Relaxed structures: CrTe2

In CrTe2, every Te atom was replaced by S or Se. Each began in the structure of CrTe2, and the atoms and the lattice relaxed within its symmetry.

CrTe2 (Cmcm), spin-polarized, relaxed in rVV10 (our DFT code):
{"group": "Cmcm", "cell": {"a": 3.715, "b": 6.39, "c": 13.217}, "sites": [["Cr", "4c", 0, 0.0102, 0.75], ["Te", "8f", 0, 0.3229, 0.1231]]}

CrTe2 (Cmcm), spin-polarized, relaxed in optPBE-vdW (VASP):
{"group": "Cmcm", "cell": {"a": 3.699, "b": 6.348, "c": 13.423}, "sites": [["Cr", "4c", 0, 0.0125, 0.75], ["Te", "8f", 0, 0.3206, 0.125]]}

CrTe2 (Cmcm), spin-polarized, relaxed in LDA (CP2K):
{"group": "Cmcm", "cell": {"a": 3.595, "b": 6.128, "c": 12.847}, "sites": [["Cr", "4c", 0, 0.0088, 0.75], ["Te", "8f", 0, 0.3245, 0.1219]]}

CrS2 (P63/mmc), relaxed in optPBE-vdW (VASP):
{"group": "P6_3/mmc", "cell": {"a": 3.067, "c": 12.567}, "sites": [["Cr", "2b", 0, 0, 0.25], ["S", "4f", "1/3", "2/3", 0.1328]]}

CrSe2 (Cmcm), spin-polarized, relaxed in rVV10 (our DFT code):
{"group": "Cmcm", "cell": {"a": 3.272, "b": 5.706, "c": 12.869}, "sites": [["Cr", "4c", 0, 0.0023, 0.75], ["Se", "8f", 0, 0.3281, 0.1273]]}

CrSe2 (Cmcm), spin-polarized, relaxed in optPBE-vdW (VASP):
{"group": "Cmcm", "cell": {"a": 3.251, "b": 5.654, "c": 13.255}, "sites": [["Cr", "4c", 0, 0.001, 0.25], ["Se", "8f", 0, 0.3324, 0.1311]]}

CrSe2 (Cmcm), spin-polarized, relaxed in r2SCAN+rVV10 (VASP):
{"group": "Cmcm", "cell": {"a": 3.337, "b": 5.738, "c": 12.746}, "sites": [["Cr", "4c", 0, 0.0087, 0.75], ["Se", "8f", 0, 0.3237, 0.1274]]}

CrSe2 (started in Cmcm), spin-polarized, relaxed in LDA (CP2K):
{"group": "P6_3/mmc", "cell": {"a": 3.145, "c": 12.805}, "sites": [["Cr", "2b", 0, 0, 0.25], ["Se", "4f", "1/3", "2/3", 0.1289]]}
